Relaxed structures: HfZr3O8

In HfZr3O8, every Zr atom was replaced by Ti, V or Sn. Each began in the structure of HfZr3O8, and the atoms and the lattice relaxed within its symmetry.

HfTi3O8 (P-4m2), unstable to distortion according to a learned potential, relaxed in PBE (VASP):
{"group": "P-4m2", "cell": {"a": 3.449, "c": 10.521}, "sites": [["Hf", "1a", 0, 0, 0], ["O", "2g", 0, 0.5, 0.1708], ["O", "2g", 0, 0.5, 0.4195], ["O", "2g", 0, 0.5, 0.6656], ["O", "2g", 0, 0.5, 0.9062], ["Ti", "1d", 0, 0, 0.5], ["Ti", "2f", 0.5, 0.5, 0.2533]]}

HfSn3O8 (P-4m2), unstable to distortion according to a learned potential, relaxed in PBE (VASP):
{"group": "P-4m2", "cell": {"a": 3.596, "c": 10.916}, "sites": [["Hf", "1a", 0, 0, 0], ["O", "2g", 0, 0.5, 0.1564], ["O", "2g", 0, 0.5, 0.4091], ["O", "2g", 0, 0.5, 0.6611], ["O", "2g", 0, 0.5, 0.9123], ["Sn", "1d", 0, 0, 0.5], ["Sn", "2f", 0.5, 0.5, 0.2481]]}

HfSn3O8 (P-4m2), held on the lattice of HfZr3O8, relaxed in PBE (VASP):
{"group": "P-4m2", "cell": {"a": 3.614, "c": 10.535}, "sites": [["Hf", "1a", 0, 0, 0], ["O", "2g", 0, 0.5, 0.1537], ["O", "2g", 0, 0.5, 0.4055], ["O", "2g", 0, 0.5, 0.657], ["O", "2g", 0, 0.5, 0.9086], ["Sn", "1d", 0, 0, 0.5], ["Sn", "2f", 0.5, 0.5, 0.2489]]}
